Relaxed structures: SiGe

One point defect at a time was put into SiGe: Si vacancy (next to 2 Ge and 2 Si); Ge vacancy (next to 1 Ge and 3 Si); Si interstitial. The perfect cell has 36 atoms. Its lattice was held, and the atoms relaxed.

A neutral Si vacancy (next to 2 Ge and 2 Si) in SiGe (Cm), 36-atom cell, spin-polarized, relaxed in PBE (GPAW):
35
Lattice="-6.5819 5.957 -0.0005 6.5819 5.957 0.0005 4.786 0 -10.1408" pbc="T T T"
Ge 2.349 3.996 -9.669
Ge 2.349 7.919 -9.669
Ge 9.118 5.957 -9.465
Si 6.493 1.941 -9.302
Si 6.649 5.957 -9.328
Si 6.493 9.973 -9.302
Ge 5.967 3.981 -8.091
Ge 5.967 7.933 -8.091
Ge -0.934 5.957 -8.009
Si 3.582 3.983 -7.574
Si 3.582 7.931 -7.574
Si 3.082 1.991 -6.396
Si 3.082 9.923 -6.396
Si 3.001 5.957 -6.345
Ge 0.683 1.974 -5.961
Ge 0.58 5.957 -5.974
Ge 0.683 9.94 -5.961
Ge 0.008 3.977 -4.616
Ge 6.583 5.957 -4.626
Ge 0.008 7.937 -4.616
Si 4.174 1.978 -4.3
Si 4.163 5.957 -4.276
Si 4.174 9.936 -4.3
Ge 3.569 3.978 -2.996
Ge -3.017 5.957 -3.01
Ge 3.569 7.936 -2.996
Si 1.193 3.969 -2.492
Si 7.751 5.957 -2.49
Si 1.193 7.945 -2.492
Si 0.629 1.992 -1.266
Si 0.678 5.957 -1.266
Si 0.629 9.922 -1.266
Ge -1.744 5.957 -0.861
Ge -1.77 1.963 -0.802
Ge -1.77 9.951 -0.802

A neutral Ge vacancy (next to 1 Ge and 3 Si) in SiGe (Cm), 36-atom cell, spin-polarized, relaxed in PBE (GPAW):
35
Lattice="-6.5819 5.957 -0.0005 6.5819 5.957 0.0005 4.786 0 -10.1408" pbc="T T T"
Ge 2.328 3.989 -9.641
Ge 9.006 5.957 -9.643
Ge 2.328 7.925 -9.641
Si 6.583 5.957 -9.328
Si -0.082 4.087 -9.249
Si -0.082 7.827 -9.249
Ge 5.962 3.941 -8.063
Ge 5.962 7.973 -8.063
Si -2.831 5.957 -7.591
Si 3.577 3.982 -7.548
Si 3.577 7.932 -7.548
Si 3.087 1.962 -6.366
Si 2.958 5.957 -6.352
Si 3.087 9.952 -6.366
Ge 0.488 5.957 -6.158
Ge 0.659 1.972 -5.93
Ge 0.659 9.943 -5.93
Ge 0.007 4.003 -4.651
Ge 0.007 7.911 -4.651
Ge 6.556 5.957 -4.606
Si 4.182 1.989 -4.267
Si 4.128 5.957 -4.27
Si 4.182 9.925 -4.267
Ge 3.558 3.968 -2.995
Ge -3.007 5.957 -2.991
Ge 3.558 7.946 -2.995
Si 1.186 3.974 -2.484
Si -5.405 5.957 -2.487
Si 1.186 7.94 -2.484
Si 0.649 5.957 -1.266
Si 0.639 1.97 -1.236
Si 0.639 9.944 -1.236
Ge -1.771 1.99 -0.845
Ge -1.756 5.957 -0.831
Ge -1.771 9.924 -0.845

A neutral Si interstitial in SiGe (Cm), 36-atom cell, relaxed in PBE (GPAW):
37
Lattice="-6.5819 5.957 -0.0005 6.5819 5.957 0.0005 4.786 0 -10.1408" pbc="T T T"
Ge 8.938 5.957 -9.656
Ge 2.378 3.976 -9.646
Ge 2.378 7.938 -9.646
Si 6.568 2.008 -9.342
Si 6.55 5.957 -9.335
Si 6.568 9.906 -9.342
Ge -0.711 5.957 -8.202
Ge 5.95 3.979 -8.078
Ge 5.95 7.935 -8.078
Si 10.12 5.957 -7.557
Si 3.579 3.964 -7.548
Si 3.579 7.95 -7.548
Si 3.047 1.983 -6.351
Si 3.05 5.957 -6.354
Si 3.047 9.931 -6.351
Ge 0.577 5.957 -6.055
Ge 0.66 1.959 -5.958
Ge 0.66 9.955 -5.958
Ge -0.04 3.932 -4.631
Ge 6.625 5.957 -4.591
Ge -0.04 7.983 -4.631
Si 4.144 1.956 -4.268
Si 4.205 5.957 -4.257
Si 4.144 9.958 -4.268
Si 1.77 5.957 -3.809
Ge 3.608 3.928 -2.955
Ge -3.008 5.957 -2.972
Ge 3.608 7.986 -2.955
Si 1.165 3.934 -2.454
Si -5.371 5.957 -2.47
Si 1.165 7.98 -2.454
Si 0.622 5.957 -1.265
Si 0.642 1.939 -1.249
Si 0.642 9.975 -1.249
Ge -1.742 1.985 -0.798
Ge -1.766 5.957 -0.832
Ge -1.742 9.929 -0.798
